Relaxed structures from a DFT study of Na on C's site in SiC (F-43m)

They can include metastable forms and reference structures, such as a clean host or a free molecule. Learned potentials proposed many of the starting structures, and made any amorphous part.

A periodic cell (C35NaSi36, net moment 1 μB), relaxed in DD-RSH-CAM:
72
Lattice="0 -4.3567 8.7134 8.7134 0 4.3567 -4.3567 8.7134 0" pbc="T T T"
C -1.148 3.296 1.066
Si -0.162 2.158 2.152
Si -2.209 4.365 2.188
Si 0.016 6.511 2.215
Si 2.62 -0.517 2.707
C 1.069 3.213 3.202
C 1.019 -1.138 3.329
C -1.142 1.087 3.306
C 3.293 1.112 3.29
C -1.1 5.402 3.276
C 3.25 5.441 3.268
C 1.119 7.618 3.276
Si 2.163 2.186 4.336
Si -0.019 4.314 4.342
Si -0.025 0.011 4.373
Si 4.385 -0.02 4.377
Si 8.554 0.04 4.394
Si 6.491 2.203 4.351
Si 4.334 4.366 4.356
Si -2.173 6.492 4.402
Si 2.171 6.518 4.356
C 1.072 1.121 5.425
C 3.251 3.272 5.431
C 1.091 5.425 5.419
C 3.261 -1.088 5.452
C 5.444 1.1 5.468
C -1.114 3.272 5.464
C -3.289 5.433 5.483
C 5.419 5.46 5.457
C 3.221 7.614 5.475
Si -0.028 -2.163 6.537
Si 4.38 -2.164 6.524
Si 2.183 0.054 6.504
Si -0.02 2.193 6.543
Si 4.344 2.206 6.535
Si 2.17 4.35 6.533
Si 4.327 6.535 6.55
Si 6.513 0 6.563
Si -2.203 4.359 6.566
C 5.46 -1.088 7.636
C 1.015 -1.023 7.573
C -1.118 1.115 7.633
C 3.259 1.138 7.622
C 1.081 3.268 7.624
C 5.428 3.28 7.632
C -1.07 5.428 7.61
C 3.248 5.439 7.631
C -3.31 3.328 7.7
Si 2.613 -1.654 8.197
Si 6.533 -2.168 8.715
Si -0.029 0.024 8.716
Si 4.364 0.035 8.696
Si -2.206 2.198 8.735
Si 2.172 2.194 8.717
Si 6.506 2.203 8.737
Si 0.016 4.349 8.709
Si 4.338 4.358 8.724
Na 2.019 -3.258 9.819
C 5.435 -3.264 9.802
C 3.288 -1.069 9.824
C 7.597 -1.076 9.813
C 1.09 1.08 9.801
C 5.425 1.128 9.833
C -1.069 3.248 9.791
C 3.252 3.277 9.814
Si 4.376 -2.163 10.898
Si 2.166 -0.01 10.881
Si 6.516 0.021 10.902
Si 4.33 2.205 10.919
Si 2.164 4.357 10.89
C 7.571 -3.234 11.971
C 5.425 -1.068 11.982

A periodic cell (C35NaSi36, charge +4, atomic moments summing to 0.4 μB), relaxed in HSE06:
72
Lattice="0 -4.3567 8.7134 8.7134 0 4.3567 -4.3567 8.7134 0" pbc="T T T"
C -1.127 3.306 1.069
Na 1.475 1.466 1.477
Si -2.247 4.418 2.188
Si 0.065 6.476 2.183
Si 2.524 -0.415 2.524
Si -0.413 2.527 2.516
C 1.071 -1.126 3.303
C -1.123 1.08 3.3
C 3.269 1.076 3.263
C 1.081 3.266 3.256
C -1.091 5.448 3.272
C 3.263 5.431 3.259
C 1.096 7.619 3.268
Si 4.346 4.345 4.349
Si 2.179 6.513 4.34
Si -0.002 0.005 4.385
Si 4.411 -0.007 4.397
Si 2.172 2.178 4.376
Si 6.508 2.182 4.352
Si -0.011 4.389 4.402
Si -2.177 6.48 4.425
C 3.276 -1.09 5.448
C 1.072 1.111 5.431
C 3.263 3.261 5.435
C 1.122 5.436 5.436
C 5.42 5.462 5.43
C 5.454 1.105 5.458
C -1.094 3.269 5.453
C -3.283 5.425 5.468
C 3.258 7.623 5.47
Si -0.009 -2.178 6.513
Si 6.519 0.009 6.534
Si 2.19 0.068 6.479
Si -0.008 2.185 6.547
Si 4.354 2.193 6.533
Si 2.192 4.344 6.542
Si -2.187 4.351 6.529
Si 0.072 6.548 6.488
Si 4.343 6.515 6.537
C 1.073 -1.057 7.584
C 5.454 -1.088 7.624
C -1.092 1.085 7.623
C 3.271 1.094 7.616
C -3.248 3.255 7.623
C 1.089 3.265 7.62
C 5.441 3.275 7.628
C -1.055 5.427 7.593
C 3.266 5.443 7.624
Si 2.519 -1.837 8.301
Si 6.547 -2.18 8.708
Si 0.001 0.027 8.708
Si 4.396 0.043 8.693
Si -2.181 2.153 8.712
Si 2.187 2.188 8.701
Si 0.038 4.356 8.714
Si 4.342 4.355 8.714
Si 6.473 2.201 8.777
C 5.456 -3.27 9.795
C 3.27 -1.102 9.789
C 7.621 -1.088 9.798
C 1.111 1.073 9.781
C 5.436 1.08 9.832
C -1.053 3.229 9.786
C 3.266 3.265 9.803
Si 4.394 -2.193 10.878
Si 2.179 0.018 10.873
Si 6.539 -0.012 10.901
Si 4.334 2.162 10.879
Si 2.171 4.346 10.871
C 7.615 -3.243 11.978
C 5.435 -1.094 11.975
Si 4.184 4.187 12.898

A periodic cell (C35NaSi36, charge +3), relaxed in HSE06:
72
Lattice="0 -4.3567 8.7134 8.7134 0 4.3567 -4.3567 8.7134 0" pbc="T T T"
C -1.146 3.316 1.062
Na 1.644 1.632 1.62
Si -2.244 4.412 2.187
Si 0.062 6.484 2.186
Si 2.458 -0.409 2.464
Si -0.402 2.463 2.454
C 1.07 3.263 3.248
C 1.058 -1.148 3.316
C -1.146 1.072 3.309
C 3.266 1.058 3.256
C -1.092 5.446 3.269
C 3.264 5.438 3.261
C 1.102 7.618 3.269
Si 6.509 2.178 4.343
Si 4.346 4.352 4.347
Si -0.014 -0.003 4.38
Si 4.397 -0.015 4.381
Si 2.172 2.177 4.373
Si -0.012 4.377 4.385
Si -2.181 6.478 4.418
Si 2.196 6.533 4.351
C 3.273 -1.096 5.445
C 1.072 1.105 5.422
C 5.448 1.096 5.449
C -1.095 3.264 5.446
C 3.265 3.26 5.43
C 1.122 5.436 5.421
C 5.417 5.463 5.435
C -3.283 5.422 5.47
C 3.263 7.633 5.467
Si -0.021 -2.184 6.517
Si 6.514 -0.004 6.533
Si 2.188 0.059 6.478
Si -0.011 2.178 6.537
Si 4.354 2.186 6.528
Si -2.19 4.336 6.531
Si 2.185 4.343 6.532
Si 0.066 6.537 6.485
Si 4.326 6.518 6.535
C 5.444 -1.096 7.621
C 1.066 -1.047 7.565
C -1.096 1.079 7.615
C 3.266 1.095 7.612
C -3.254 3.267 7.636
C 1.088 3.256 7.613
C 5.434 3.272 7.625
C -1.043 5.415 7.576
C 3.257 5.434 7.624
Si 2.472 -1.888 8.299
Si 6.537 -2.186 8.706
Si -0.003 0.024 8.703
Si 4.384 0.034 8.692
Si -2.187 2.154 8.701
Si 2.187 2.187 8.705
Si 0.036 4.346 8.711
Si 4.339 4.352 8.717
Si 6.472 2.195 8.771
C 5.456 -3.282 9.797
C 3.268 -1.103 9.771
C 7.61 -1.093 9.796
C 1.107 1.071 9.782
C 5.42 1.088 9.831
C -1.044 3.208 9.779
C 3.265 3.264 9.808
Si 4.398 -2.195 10.873
Si 2.185 0.027 10.875
Si 6.527 -0.008 10.891
Si 4.345 2.183 10.9
Si 2.191 4.353 10.894
C 7.622 -3.249 11.991
C 5.43 -1.093 11.972
Si 4.32 4.323 13.041

A periodic cell (C35NaSi36, charge +2, atomic moments summing to 0.3 μB), relaxed in HSE06:
72
Lattice="0 -4.3567 8.7134 8.7134 0 4.3567 -4.3567 8.7134 0" pbc="T T T"
C -1.141 3.299 1.066
Si -0.163 2.175 2.167
Si -2.213 4.369 2.185
Si 0.05 6.483 2.201
Si 2.558 -0.471 2.68
C 1.075 3.218 3.2
C 1.037 -1.149 3.342
C -1.137 1.082 3.3
C 3.286 1.092 3.286
C -1.1 5.429 3.277
C 3.251 5.441 3.265
C 1.102 7.618 3.278
Si 2.159 2.191 4.342
Si 6.494 2.207 4.348
Si -0.014 4.32 4.343
Si -0.032 0.013 4.38
Si 4.413 -0.001 4.401
Si 8.55 0.017 4.38
Si 4.332 4.364 4.359
Si -2.191 6.458 4.434
Si 2.174 6.515 4.357
C 3.26 -1.087 5.448
C 1.058 1.13 5.419
C 3.249 3.267 5.435
C 1.098 5.418 5.416
C 5.45 1.107 5.469
C -1.11 3.28 5.462
C -3.3 5.422 5.489
C 5.417 5.455 5.458
C 3.221 7.61 5.482
Si -0.034 -2.169 6.531
Si 2.166 0.086 6.472
Si -0.027 2.198 6.547
Si 4.348 2.204 6.535
Si 2.173 4.348 6.537
Si 0.053 6.533 6.496
Si 4.327 6.52 6.547
Si 6.513 0.001 6.561
Si -2.203 4.355 6.563
C 5.439 -1.086 7.633
C 1.035 -1.018 7.562
C -1.118 1.116 7.638
C 3.26 1.113 7.619
C 1.076 3.269 7.63
C 5.43 3.278 7.632
C -1.072 5.447 7.612
C 3.247 5.441 7.634
C -3.296 3.326 7.705
Si 2.578 -1.681 8.206
Si 6.531 -2.171 8.716
Si -0.029 0.027 8.714
Si 4.399 0.067 8.712
Si -2.21 2.186 8.746
Si 2.174 2.192 8.717
Si 6.512 2.206 8.736
Si 0.028 4.358 8.724
Si 4.333 4.351 8.722
C 5.441 -3.264 9.803
Na 1.995 -3.248 9.801
C 3.287 -1.068 9.785
C 7.597 -1.076 9.813
C 1.094 1.076 9.791
C 5.435 1.133 9.84
C -1.074 3.251 9.834
C 3.253 3.272 9.817
Si 4.385 -2.169 10.885
Si 2.169 -0.004 10.875
Si 6.517 0.02 10.907
Si 4.334 2.204 10.922
Si 2.166 4.359 10.89
C 7.573 -3.233 11.975
C 5.416 -1.071 11.979

A periodic cell (C35NaSi36, charge +1), relaxed in HSE06:
72
Lattice="0 -4.3567 8.7134 8.7134 0 4.3567 -4.3567 8.7134 0" pbc="T T T"
C -1.148 3.299 1.063
Si -0.165 2.157 2.147
Si -2.213 4.366 2.186
Si 0.042 6.489 2.208
Si 2.598 -0.494 2.719
C 1.069 3.212 3.194
C 1.025 -1.141 3.335
C -1.142 1.085 3.302
C 3.294 1.111 3.286
C -1.102 5.417 3.277
C 3.248 5.438 3.264
C 1.112 7.616 3.278
Si 2.161 2.193 4.336
Si 6.49 2.207 4.347
Si -0.018 4.314 4.34
Si -0.031 0.013 4.376
Si 4.399 -0.009 4.388
Si 8.552 0.041 4.399
Si 4.332 4.365 4.357
Si -2.189 6.471 4.421
Si 2.172 6.516 4.356
C 3.255 -1.089 5.45
C 1.064 1.129 5.42
C 3.248 3.27 5.432
C 1.093 5.42 5.416
C 5.445 1.104 5.468
C -1.112 3.276 5.464
C -3.295 5.424 5.487
C 5.416 5.457 5.459
C 3.219 7.612 5.478
Si -0.033 -2.167 6.534
Si 2.169 0.074 6.485
Si -0.024 2.198 6.547
Si 4.345 2.205 6.533
Si 2.171 4.349 6.537
Si 0.039 6.537 6.511
Si 4.326 6.529 6.548
Si 6.511 -0.001 6.561
Si -2.203 4.353 6.568
C 5.45 -1.087 7.634
C 1.023 -1.023 7.566
C -1.118 1.119 7.638
C 3.261 1.123 7.62
C 1.08 3.267 7.629
C 5.428 3.279 7.632
C -1.066 5.427 7.613
C 3.248 5.44 7.633
C -3.307 3.331 7.711
Si 2.602 -1.671 8.177
Si 6.532 -2.169 8.715
Si -0.031 0.025 8.714
Si 4.391 0.059 8.705
Si -2.209 2.195 8.748
Si 2.174 2.192 8.716
Si 6.51 2.207 8.735
Si 0.024 4.349 8.722
Si 4.334 4.352 8.723
Na 2.019 -3.251 9.814
C 5.44 -3.264 9.804
C 3.291 -1.069 9.784
C 7.596 -1.074 9.813
C 1.093 1.075 9.794
C 5.432 1.134 9.839
C -1.068 3.249 9.832
C 3.253 3.274 9.817
Si 4.382 -2.162 10.886
Si 2.169 -0.012 10.872
Si 6.518 0.023 10.907
Si 4.332 2.207 10.926
Si 2.166 4.358 10.892
C 7.571 -3.233 11.974
C 5.419 -1.067 11.978

A periodic cell (C35NaSi36, atomic moments summing to 0.5 μB), relaxed in HSE06:
72
Lattice="0 -4.3567 8.7134 8.7134 0 4.3567 -4.3567 8.7134 0" pbc="T T T"
C -1.148 3.297 1.066
Si -0.164 2.158 2.151
Si -2.21 4.365 2.188
Si 0.017 6.51 2.215
Si 2.623 -0.519 2.709
C 1.068 3.212 3.201
C 1.02 -1.137 3.329
C -1.142 1.087 3.305
C 3.294 1.112 3.291
C -1.1 5.402 3.276
C 3.25 5.441 3.268
C 1.12 7.618 3.277
Si 2.163 2.185 4.336
Si -0.019 4.313 4.342
Si -0.026 0.011 4.373
Si 4.385 -0.02 4.377
Si 8.552 0.042 4.395
Si 6.49 2.203 4.351
Si 4.334 4.366 4.356
Si -2.173 6.492 4.402
Si 2.171 6.518 4.356
C 1.071 1.121 5.425
C 3.251 3.272 5.43
C 1.091 5.424 5.419
C 3.262 -1.088 5.451
C 5.444 1.1 5.468
C -1.114 3.272 5.464
C -3.289 5.433 5.483
C 5.419 5.46 5.457
C 3.22 7.614 5.475
Si -0.028 -2.163 6.537
Si 4.38 -2.164 6.524
Si 2.184 0.053 6.505
Si -0.019 2.193 6.543
Si 4.344 2.206 6.535
Si 2.17 4.35 6.533
Si 6.512 0 6.563
Si -2.203 4.359 6.566
Si 4.327 6.535 6.55
C 5.46 -1.088 7.636
C 1.016 -1.024 7.573
C -1.118 1.115 7.633
C 3.259 1.139 7.621
C 1.081 3.267 7.624
C 5.428 3.281 7.632
C -1.069 5.427 7.609
C 3.248 5.439 7.631
C -3.311 3.329 7.701
Si 2.616 -1.652 8.195
Si 6.533 -2.168 8.715
Si -0.029 0.024 8.716
Si 4.364 0.035 8.696
Si -2.206 2.198 8.735
Si 2.172 2.193 8.717
Si 6.506 2.203 8.736
Si 0.017 4.349 8.709
Si 4.338 4.358 8.724
Na 2.015 -3.258 9.819
C 5.435 -3.264 9.802
C 3.289 -1.068 9.824
C 7.597 -1.076 9.813
C 1.091 1.079 9.801
C 5.426 1.129 9.833
C -1.068 3.247 9.792
C 3.252 3.277 9.814
Si 4.376 -2.163 10.898
Si 2.167 -0.01 10.88
Si 6.516 0.021 10.902
Si 4.33 2.206 10.919
Si 2.164 4.357 10.89
C 7.57 -3.234 11.971
C 5.424 -1.068 11.982

A periodic cell (C35NaSi36, charge -1), relaxed in HSE06:
72
Lattice="0 -4.3567 8.7134 8.7134 0 4.3567 -4.3567 8.7134 0" pbc="T T T"
Na 0.172 1.08 1.102
C -1.101 3.291 1.071
Si 2.357 0.031 2.143
Si -2.178 4.371 2.223
Si 0.016 6.531 2.177
Si -0.459 2.705 2.722
C 1.124 -1.014 3.205
C -1.108 1.056 3.3
C 3.333 1.112 3.286
C 1.171 3.291 3.319
C 3.287 5.393 3.262
C -1.089 5.502 3.27
C 1.057 7.618 3.261
Si 0.026 0.013 4.35
Si 2.186 6.525 4.309
Si -2.161 6.582 4.339
Si 4.381 -0.009 4.367
Si -2.175 2.225 4.375
Si 2.216 2.179 4.372
Si 6.535 2.196 4.35
Si -0.026 4.368 4.377
Si 4.381 4.353 4.354
C -3.249 5.457 5.431
C 1.105 5.453 5.441
C 5.459 5.467 5.441
C 3.286 -1.087 5.457
C 1.116 1.077 5.46
C 5.467 1.093 5.454
C -1.072 3.265 5.504
C 3.3 3.266 5.452
C 3.244 7.607 5.47
Si 0.026 -2.183 6.542
Si 0.022 2.181 6.549
Si 4.364 2.182 6.549
Si -2.15 4.359 6.54
Si 2.207 4.37 6.522
Si 0.043 6.537 6.522
Si 4.378 6.562 6.516
Si 2.206 -0.03 6.561
Si 6.526 -0.012 6.552
C 5.459 -1.094 7.63
C -1.045 1.07 7.629
C 3.288 1.067 7.627
C -3.186 3.231 7.581
C 1.134 3.259 7.607
C 5.415 3.274 7.63
C -1.024 5.432 7.595
C 3.294 5.473 7.611
C 1.131 -1.156 7.683
Si 2.351 -2.22 8.742
Si 6.566 -2.172 8.713
Si 0.031 -0.021 8.728
Si 4.397 0.004 8.719
Si -2.144 2.172 8.7
Si 2.203 2.168 8.694
Si 0.059 4.347 8.681
Si 4.352 4.364 8.696
C 3.278 3.258 9.741
C 5.471 -3.273 9.788
C 3.331 -1.083 9.823
C 7.666 -1.086 9.801
C 1.119 1.071 9.81
C 5.461 1.085 9.808
C -1.024 3.253 9.761
Si 4.421 -2.168 10.898
Si 2.213 -0.029 10.9
Si 6.569 0.009 10.885
Si 4.334 2.167 10.878
Si 2.2 4.301 10.888
C 7.611 -3.227 11.956
C 5.485 -1.077 11.981
Si 3.898 3.829 12.534

A periodic cell (C35NaSi36, charge +4, atomic moments summing to 0.4 μB), relaxed in DD-RSH-CAM:
72
Lattice="0 -4.3567 8.7134 8.7134 0 4.3567 -4.3567 8.7134 0" pbc="T T T"
C -1.127 3.305 1.068
Na 1.475 1.464 1.477
Si -2.247 4.418 2.189
Si 0.064 6.477 2.183
Si 2.521 -0.411 2.521
Si -0.409 2.524 2.512
C 1.069 -1.126 3.303
C -1.123 1.08 3.3
C 3.27 1.077 3.263
C 1.083 3.266 3.257
C -1.091 5.448 3.272
C 3.263 5.429 3.258
C 1.097 7.619 3.268
Si 4.345 4.343 4.348
Si 2.179 6.512 4.339
Si 0 0.006 4.386
Si 4.41 -0.007 4.396
Si 2.172 2.177 4.376
Si 6.508 2.181 4.353
Si -0.011 4.389 4.402
Si -2.177 6.48 4.424
C 3.275 -1.09 5.448
C 1.072 1.112 5.432
C 3.262 3.261 5.435
C 1.122 5.437 5.436
C 5.419 5.46 5.429
C 5.454 1.105 5.458
C -1.095 3.269 5.454
C -3.283 5.425 5.468
C 3.259 7.623 5.47
Si -0.007 -2.178 6.512
Si 6.519 0.01 6.534
Si 2.191 0.068 6.48
Si -0.008 2.185 6.548
Si 4.353 2.193 6.533
Si 2.192 4.345 6.542
Si -2.187 4.352 6.53
Si 0.072 6.548 6.489
Si 4.344 6.515 6.536
C 1.072 -1.057 7.585
C 5.455 -1.088 7.624
C -1.093 1.084 7.624
C 3.271 1.095 7.616
C -3.248 3.255 7.623
C 1.088 3.266 7.621
C 5.441 3.275 7.627
C -1.055 5.427 7.594
C 3.266 5.443 7.623
Si 2.516 -1.84 8.306
Si 6.548 -2.179 8.708
Si 0.002 0.028 8.71
Si 4.396 0.043 8.693
Si -2.181 2.153 8.713
Si 2.186 2.189 8.701
Si 0.038 4.358 8.715
Si 4.342 4.356 8.714
Si 6.473 2.201 8.777
C 5.457 -3.269 9.796
C 3.27 -1.101 9.79
C 7.622 -1.087 9.798
C 1.111 1.074 9.781
C 5.436 1.081 9.832
C -1.053 3.229 9.785
C 3.266 3.265 9.802
Si 4.394 -2.194 10.877
Si 2.178 0.018 10.872
Si 6.54 -0.012 10.901
Si 4.333 2.162 10.879
Si 2.171 4.345 10.871
C 7.615 -3.242 11.978
C 5.436 -1.094 11.974
Si 4.183 4.186 12.897

A periodic cell (C35NaSi36, charge +3), relaxed in DD-RSH-CAM:
72
Lattice="0 -4.3567 8.7134 8.7134 0 4.3567 -4.3567 8.7134 0" pbc="T T T"
C -1.146 3.315 1.062
Na 1.644 1.632 1.62
Si -2.244 4.411 2.188
Si 0.061 6.484 2.186
Si 2.457 -0.405 2.462
Si -0.398 2.462 2.453
C 1.072 3.264 3.249
C 1.058 -1.147 3.315
C -1.145 1.072 3.309
C 3.267 1.059 3.257
C -1.092 5.446 3.269
C 3.264 5.437 3.261
C 1.103 7.618 3.268
Si 6.509 2.177 4.344
Si 4.346 4.35 4.347
Si 2.195 6.532 4.35
Si -0.012 -0.002 4.38
Si 4.397 -0.015 4.381
Si 2.172 2.176 4.373
Si -0.012 4.377 4.385
Si -2.181 6.479 4.418
C 3.272 -1.096 5.445
C 1.073 1.105 5.423
C 5.448 1.096 5.449
C -1.095 3.263 5.447
C 3.264 3.26 5.43
C 1.122 5.437 5.421
C 5.417 5.462 5.434
C -3.282 5.422 5.469
C 3.262 7.632 5.468
Si -0.019 -2.184 6.516
Si 6.514 -0.003 6.533
Si 2.189 0.059 6.479
Si -0.011 2.178 6.538
Si 4.354 2.185 6.528
Si -2.189 4.337 6.531
Si 2.184 4.343 6.532
Si 0.066 6.538 6.485
Si 4.327 6.517 6.535
C 5.444 -1.096 7.621
C 1.065 -1.048 7.566
C -1.096 1.078 7.616
C 3.266 1.096 7.612
C -3.253 3.266 7.635
C 1.087 3.257 7.614
C 5.433 3.272 7.624
C -1.044 5.415 7.577
C 3.257 5.434 7.623
Si 2.47 -1.889 8.303
Si 6.538 -2.185 8.706
Si -0.002 0.023 8.705
Si 4.384 0.034 8.692
Si -2.186 2.153 8.702
Si 2.187 2.188 8.705
Si 0.036 4.347 8.712
Si 4.34 4.352 8.717
Si 6.472 2.196 8.771
C 5.457 -3.281 9.798
C 3.269 -1.101 9.773
C 7.611 -1.093 9.795
C 1.107 1.072 9.782
C 5.42 1.088 9.831
C -1.044 3.208 9.778
C 3.265 3.264 9.808
Si 4.398 -2.195 10.873
Si 2.184 0.027 10.874
Si 6.528 -0.008 10.89
Si 4.344 2.182 10.899
Si 2.191 4.352 10.894
C 7.622 -3.247 11.989
C 5.431 -1.093 11.971
Si 4.315 4.318 13.036

A periodic cell (C35NaSi36, charge +2, atomic moments summing to 0.3 μB), relaxed in DD-RSH-CAM:
72
Lattice="0 -4.3567 8.7134 8.7134 0 4.3567 -4.3567 8.7134 0" pbc="T T T"
C -1.141 3.299 1.066
Si -0.163 2.18 2.173
Si -2.213 4.369 2.186
Si 0.049 6.484 2.201
Si 2.554 -0.466 2.676
C 1.077 3.221 3.204
C 1.036 -1.149 3.342
C -1.136 1.082 3.301
C 3.285 1.093 3.286
C -1.1 5.429 3.277
C 3.251 5.44 3.265
C 1.102 7.618 3.278
Si 2.16 2.192 4.343
Si 6.495 2.207 4.349
Si -0.015 4.323 4.345
Si -0.031 0.013 4.381
Si 4.413 -0.002 4.4
Si 8.55 0.011 4.374
Si 4.333 4.363 4.359
Si -2.19 6.459 4.434
Si 2.174 6.515 4.357
C 3.26 -1.087 5.447
C 1.059 1.131 5.42
C 3.25 3.267 5.436
C 1.099 5.42 5.417
C 5.451 1.107 5.469
C -1.11 3.279 5.463
C -3.299 5.422 5.488
C 5.417 5.454 5.458
C 3.222 7.61 5.482
Si -0.033 -2.169 6.531
Si 2.167 0.086 6.473
Si -0.027 2.198 6.547
Si 4.348 2.203 6.535
Si 2.173 4.348 6.538
Si 0.053 6.534 6.497
Si 4.328 6.52 6.546
Si 6.514 0.001 6.561
Si -2.203 4.355 6.563
C 5.441 -1.086 7.633
C 1.034 -1.018 7.562
C -1.117 1.115 7.638
C 3.26 1.114 7.62
C 1.075 3.269 7.63
C 5.43 3.278 7.633
C -1.072 5.446 7.611
C 3.248 5.441 7.634
C -3.294 3.322 7.701
Si 2.575 -1.684 8.209
Si 6.532 -2.17 8.716
Si -0.029 0.027 8.715
Si 4.398 0.066 8.711
Si -2.21 2.185 8.746
Si 2.173 2.192 8.716
Si 6.511 2.206 8.737
Si 0.027 4.359 8.724
Si 4.333 4.351 8.722
C 5.441 -3.263 9.803
Na 1.988 -3.247 9.8
C 3.286 -1.068 9.786
C 7.598 -1.076 9.813
C 1.094 1.076 9.791
C 5.436 1.131 9.839
C -1.074 3.251 9.833
C 3.253 3.272 9.816
Si 4.385 -2.17 10.885
Si 2.169 -0.004 10.875
Si 6.518 0.019 10.907
Si 4.333 2.201 10.92
Si 2.166 4.359 10.889
C 7.574 -3.234 11.975
C 5.416 -1.072 11.979

A periodic cell (C35NaSi36, charge +1), relaxed in DD-RSH-CAM:
72
Lattice="0 -4.3567 8.7134 8.7134 0 4.3567 -4.3567 8.7134 0" pbc="T T T"
C -1.148 3.299 1.064
Si -0.165 2.161 2.151
Si -2.213 4.365 2.186
Si 0.041 6.49 2.207
Si 2.594 -0.49 2.715
C 1.071 3.215 3.197
C 1.025 -1.14 3.335
C -1.141 1.085 3.302
C 3.293 1.112 3.285
C -1.102 5.417 3.276
C 3.248 5.438 3.264
C 1.112 7.616 3.277
Si 2.162 2.193 4.337
Si 6.491 2.206 4.347
Si -0.018 4.316 4.341
Si -0.03 0.014 4.376
Si 4.399 -0.009 4.387
Si 8.553 0.036 4.395
Si 4.332 4.364 4.356
Si -2.188 6.471 4.42
Si 2.172 6.516 4.355
C 3.255 -1.088 5.449
C 1.064 1.129 5.421
C 3.249 3.271 5.433
C 1.093 5.422 5.417
C 5.445 1.103 5.467
C -1.112 3.276 5.464
C -3.294 5.424 5.487
C 5.416 5.457 5.459
C 3.219 7.612 5.478
Si -0.032 -2.167 6.534
Si 2.169 0.073 6.486
Si -0.024 2.198 6.547
Si 4.345 2.205 6.533
Si 2.171 4.349 6.537
Si 0.039 6.538 6.512
Si 4.327 6.529 6.548
Si 6.512 0 6.561
Si -2.202 4.352 6.568
C 5.451 -1.087 7.634
C 1.022 -1.023 7.566
C -1.118 1.118 7.638
C 3.261 1.124 7.62
C 1.079 3.267 7.629
C 5.428 3.278 7.632
C -1.067 5.427 7.612
C 3.249 5.44 7.633
C -3.306 3.328 7.707
Si 2.599 -1.674 8.181
Si 6.532 -2.169 8.715
Si -0.03 0.024 8.714
Si 4.391 0.058 8.705
Si -2.209 2.195 8.747
Si 2.174 2.192 8.716
Si 6.51 2.206 8.736
Si 0.023 4.35 8.722
Si 4.334 4.352 8.723
C 5.44 -3.264 9.804
Na 2.015 -3.249 9.815
C 3.29 -1.069 9.785
C 7.597 -1.075 9.813
C 1.093 1.075 9.794
C 5.432 1.133 9.838
C -1.069 3.249 9.83
C 3.253 3.273 9.816
Si 4.382 -2.162 10.886
Si 2.168 -0.012 10.872
Si 6.518 0.022 10.907
Si 4.331 2.205 10.924
Si 2.166 4.358 10.892
C 7.572 -3.234 11.974
C 5.42 -1.068 11.978

A periodic cell (C35NaSi36, atomic moments summing to 0.5 μB), relaxed in DD-RSH-CAM:
72
Lattice="0 -4.3567 8.7134 8.7134 0 4.3567 -4.3567 8.7134 0" pbc="T T T"
C -1.148 3.296 1.066
Si -0.163 2.161 2.155
Si -2.21 4.365 2.188
Si 0.017 6.51 2.214
Si 2.62 -0.516 2.706
C 1.069 3.215 3.204
C 1.019 -1.137 3.329
C -1.142 1.087 3.306
C 3.293 1.112 3.291
C -1.1 5.403 3.276
C 3.25 5.441 3.268
C 1.119 7.618 3.276
Si 2.163 2.186 4.337
Si -0.019 4.315 4.343
Si -0.025 0.011 4.373
Si 4.385 -0.019 4.377
Si 8.553 0.037 4.391
Si 6.491 2.203 4.351
Si 4.335 4.366 4.356
Si -2.173 6.492 4.403
Si 2.171 6.518 4.356
C 1.072 1.121 5.425
C 3.251 3.272 5.431
C 1.092 5.426 5.419
C 3.261 -1.088 5.451
C 5.444 1.1 5.468
C -1.114 3.272 5.464
C -3.288 5.432 5.483
C 5.419 5.46 5.457
C 3.221 7.614 5.474
Si -0.027 -2.163 6.537
Si 4.38 -2.164 6.524
Si 2.183 0.054 6.505
Si -0.019 2.193 6.543
Si 4.345 2.206 6.535
Si 2.17 4.351 6.533
Si 4.327 6.535 6.55
Si 6.513 0 6.563
Si -2.202 4.358 6.566
C 5.461 -1.088 7.636
C 1.015 -1.023 7.573
C -1.118 1.114 7.633
C 3.259 1.138 7.622
C 1.081 3.268 7.624
C 5.428 3.28 7.632
C -1.069 5.427 7.608
C 3.248 5.439 7.631
C -3.31 3.326 7.698
Si 2.614 -1.654 8.197
Si 6.533 -2.168 8.715
Si -0.028 0.024 8.716
Si 4.364 0.035 8.697
Si -2.206 2.197 8.735
Si 2.172 2.194 8.717
Si 6.506 2.203 8.737
Si 0.016 4.349 8.709
Si 4.339 4.358 8.724
Na 2.011 -3.256 9.819
C 5.435 -3.264 9.802
C 3.289 -1.068 9.825
C 7.598 -1.076 9.813
C 1.091 1.079 9.8
C 5.426 1.128 9.832
C -1.068 3.247 9.791
C 3.252 3.277 9.814
Si 4.376 -2.163 10.898
Si 2.166 -0.01 10.881
Si 6.516 0.02 10.902
Si 4.33 2.204 10.918
Si 2.163 4.357 10.89
C 7.57 -3.234 11.97
C 5.425 -1.068 11.982
